Relaxed structures: HfCrAlC

One point defect at a time was put into HfCrAlC: Hf vacancy; Al interstitial. The perfect cell has 32 atoms. Its lattice was held, and the atoms relaxed.

A neutral Hf vacancy in HfCrAlC (P-6m2), 32-atom cell, spin-polarized, relaxed in r2SCAN:
{"group": "P3m1", "cell": {"a": 6.215, "c": 13.598}, "sites": [["Al", "1a", 0, 0, 0.5038], ["Al", "1c", "2/3", "1/3", 0.999], ["Al", "3d", 0.0048, 0.5024, 0.5016], ["Al", "3d", 0.1639, 0.3279, 0.9984], ["C", "1b", "1/3", "2/3", 0.2744], ["C", "1b", "1/3", "2/3", 0.7258], ["C", "3d", 0.334, 0.167, 0.2749], ["C", "3d", 0.3365, 0.1682, 0.7241], ["Cr", "1c", "2/3", "1/3", 0.3438], ["Cr", "1c", "2/3", "1/3", 0.6495], ["Cr", "3d", 0.1599, 0.3197, 0.6605], ["Cr", "3d", 0.1672, 0.3345, 0.3441], ["Hf", "1a", 0, 0, 0.176], ["Hf", "3d", 0.5, 0.0001, 0.1749], ["Hf", "3d", 0.501, 0.0019, 0.8226]]}

A neutral Hf vacancy in HfCrAlC (P-6m2), 32-atom cell, spin-polarized, relaxed in PBEsol:
{"group": "P3m1", "cell": {"a": 6.101, "c": 13.517}, "sites": [["Al", "1a", 0, 0, 0.5012], ["Al", "1c", "2/3", "1/3", 0.9985], ["Al", "3d", 0.0058, 0.5029, 0.5008], ["Al", "3d", 0.1649, 0.3299, 0.9984], ["C", "1b", "1/3", "2/3", 0.2776], ["C", "1b", "1/3", "2/3", 0.7222], ["C", "3d", 0.3341, 0.1671, 0.2782], ["C", "3d", 0.3348, 0.1674, 0.7227], ["Cr", "1c", "2/3", "1/3", 0.3486], ["Cr", "1c", "2/3", "1/3", 0.6464], ["Cr", "3d", 0.1597, 0.3194, 0.6567], ["Cr", "3d", 0.1671, 0.3342, 0.3475], ["Hf", "1a", 0, 0, 0.1774], ["Hf", "3d", 0.5002, 0.0003, 0.1764], ["Hf", "3d", 0.5002, 0.0004, 0.8207]]}

A neutral Al interstitial in HfCrAlC (P-6m2), 32-atom cell, spin-polarized, relaxed in r2SCAN:
{"group": "P-6", "cell": {"a": 6.215, "c": 13.598}, "sites": [["Al", "1b", 0, 0, 0.5], ["Al", "1c", "1/3", "2/3", 0], ["Al", "1e", "2/3", "1/3", 0], ["Al", "3j", 0.0045, 0.7691, 0], ["Al", "3k", 0.4994, 0.4988, 0.5], ["C", "2h", "1/3", "2/3", 0.274], ["C", "6l", 0.3365, 0.1703, 0.2762], ["Cr", "2i", "2/3", "1/3", 0.3431], ["Cr", "6l", 0.1688, 0.3379, 0.3445], ["Hf", "2g", 0, 0, 0.1821], ["Hf", "6l", 0.4936, 0, 0.1703]]}

A neutral Al interstitial in HfCrAlC (P-6m2), 32-atom cell, spin-polarized, relaxed in PBEsol:
{"group": "P-6", "cell": {"a": 6.101, "c": 13.517}, "sites": [["Al", "1b", 0, 0, 0.5], ["Al", "1c", "1/3", "2/3", 0], ["Al", "1e", "2/3", "1/3", 0], ["Al", "3j", 0.0026, 0.7685, 0], ["Al", "3k", 0.0004, 0.501, 0.5], ["C", "2h", "1/3", "2/3", 0.2767], ["C", "6l", 0.337, 0.1708, 0.279], ["Cr", "2i", "2/3", "1/3", 0.3463], ["Cr", "6l", 0.169, 0.3382, 0.3475], ["Hf", "2g", 0, 0, 0.1839], ["Hf", "6l", 0.4939, 0.0001, 0.1727]]}
